Relaxed structures: Pr2Fe2O3Se2

In Pr2Fe2O3Se2, every Pr atom was replaced by Gd or Lu. Each began in the structure of Pr2Fe2O3Se2, and the atoms and the lattice relaxed within its symmetry.

Pr2Fe2O3Se2 (I4/mmm), spin-polarized, relaxed in r2SCAN:
{"group": "I4/mmm", "cell": {"a": 4.029, "c": 18.546}, "sites": [["Fe", "4c", 0, 0.5, 0], ["O", "2a", 0, 0, 0], ["O", "4d", 0, 0.5, 0.25], ["Pr", "4e", 0, 0, 0.1863], ["Se", "4e", 0, 0, 0.4026]]}

Gd2Fe2O3Se2 (I4/mmm), spin-polarized, relaxed in r2SCAN:
{"group": "I4/mmm", "cell": {"a": 3.956, "c": 18.644}, "sites": [["Fe", "4c", 0, 0.5, 0], ["Gd", "4e", 0, 0, 0.1892], ["O", "2a", 0, 0, 0], ["O", "4d", 0, 0.5, 0.25], ["Se", "4e", 0, 0, 0.4004]]}

Lu2Fe2O3Se2 (I4/mmm), spin-polarized, unstable to distortion according to a learned potential, relaxed in r2SCAN (doubtful):
{"group": "I4/mmm", "cell": {"a": 3.88, "c": 18.581}, "sites": [["Fe", "4c", 0, 0.5, 0], ["Lu", "4e", 0, 0, 0.1934], ["O", "2a", 0, 0, 0], ["O", "4d", 0, 0.5, 0.25], ["Se", "4e", 0, 0, 0.3969]]}

Lu2Fe2O3Se2 (I4/mmm), held on the lattice of Pr2Fe2O3Se2, spin-polarized, relaxed in PBEsol:
{"group": "I4/mmm", "cell": {"a": 3.938, "c": 17.906}, "sites": [["Fe", "4c", 0, 0.5, 0], ["Lu", "4e", 0, 0, 0.1932], ["O", "2a", 0, 0, 0], ["O", "4d", 0, 0.5, 0.25], ["Se", "4e", 0, 0, 0.3985]]}

Lu2Fe2O3Se2 (I4/mmm), held on the lattice of Pr2Fe2O3Se2, spin-polarized, relaxed in r2SCAN:
{"group": "I4/mmm", "cell": {"a": 4.03, "c": 18.544}, "sites": [["Fe", "4c", 0, 0.5, 0], ["Lu", "4e", 0, 0, 0.1966], ["O", "2a", 0, 0, 0], ["O", "4d", 0, 0.5, 0.25], ["Se", "4e", 0, 0, 0.3983]]}
